Orthorhombic Ni5AsTeSe from first principles

Ni5AsTeSe was derived from Ni5AsTe2 (I4/mmm) by replacing 50% of the Te by Se in an ordered pattern.

Method
The geometry is from r2SCAN+D3(BJ) (VASP, 450 eV cutoff) under symmetry constraints. Values from rev-vdW-DF2 (VASP) follow a separate relaxation.

Computing times, on virtual CPUs of a shared Intel Xeon server
Method | k-points | One run
r2SCAN+D3(BJ) (VASP) | 6×6×6 | 5.1 min on 16 CPUs
rev-vdW-DF2 (VASP) | 6×6×6 | 3 min on 12 CPUs
One run is the wall time to compute the 16-atom cell from scratch, at fixed geometry with those k-points, plus any analysis of its bands, orbitals and charges, which differs between methods.

The properties listed below are for a state with no moment on Ni. The density of states is a broadened average over interpolated bands, and can be 20% or more from the value at the Fermi level itself.

Structure
The crystal is orthorhombic (Cmcm). Its primitive cell in extended XYZ format, in Å:
16
Lattice="-3.6764 3.6764 0 -3.6436 -3.6436 0 -1.8218 -1.8218 9.0338" pbc="T T T"
Ni -3.644 -3.644 0.029
Ni -5.482 -1.805 9.005
Ni -3.667 1.832 1.656
Ni -3.653 -1.799 1.656
Ni -5.492 0.039 7.377
Ni -5.472 -3.65 7.377
Ni -5.476 0.023 1.656
Ni -1.844 0.01 1.656
Ni -7.326 -1.796 7.377
Ni -3.637 -1.815 7.377
As -1.822 -1.822 0.003
As -3.66 0.016 9.031
Te -3.644 -3.644 3.313
Te -5.482 -1.805 5.721
Se -3.66 0.016 3.094
Se -1.822 -1.822 5.94

Properties
Property | r2SCAN+D3(BJ) | rev-vdW-DF2
Formation energy (eV/atom) | −0.244 | −0.224
Volume per atom (Å³) | 15.13 | 15.42
Density of states within 0.4 eV of E_F (states/eV per atom) | 0.69 | 0.78

It has no band gap in r2SCAN+D3(BJ), and the states at the Fermi level are mainly Ni d.